Relaxed structures: BaZn

In BaZn, every Ba atom was replaced by Cu or La. Each began in the structure of BaZn, and the atoms and the lattice relaxed within its symmetry.

BaZn (Pm-3m), relaxed in PBE+D3(BJ) (VASP):
{"group": "Pm-3m", "cell": {"a": 4.02}, "sites": [["Ba", "1a", 0, 0, 0], ["Zn", "1b", 0.5, 0.5, 0.5]]}

BaZn (Pm-3m), relaxed in r2SCAN+SOC (our DFT code):
{"group": "Pm-3m", "cell": {"a": 4.079}, "sites": [["Ba", "1a", 0, 0, 0], ["Zn", "1b", 0.5, 0.5, 0.5]]}

CuZn (Pm-3m), unstable to distortion according to a learned potential, relaxed in PBE+D3(BJ) (VASP):
{"group": "Pm-3m", "cell": {"a": 2.916}, "sites": [["Cu", "1a", 0, 0, 0], ["Zn", "1b", 0.5, 0.5, 0.5]]}

CuZn (Pm-3m), unstable to distortion according to a learned potential, relaxed in r2SCAN+SOC (our DFT code):
{"group": "Pm-3m", "cell": {"a": 2.92}, "sites": [["Cu", "1a", 0, 0, 0], ["Zn", "1b", 0.5, 0.5, 0.5]]}

LaZn (Pm-3m), relaxed in PBE+D3(BJ) (VASP):
{"group": "Pm-3m", "cell": {"a": 3.702}, "sites": [["La", "1a", 0, 0, 0], ["Zn", "1b", 0.5, 0.5, 0.5]]}

LaZn (Pm-3m), relaxed in r2SCAN+SOC (our DFT code):
{"group": "Pm-3m", "cell": {"a": 3.755}, "sites": [["La", "1a", 0, 0, 0], ["Zn", "1b", 0.5, 0.5, 0.5]]}
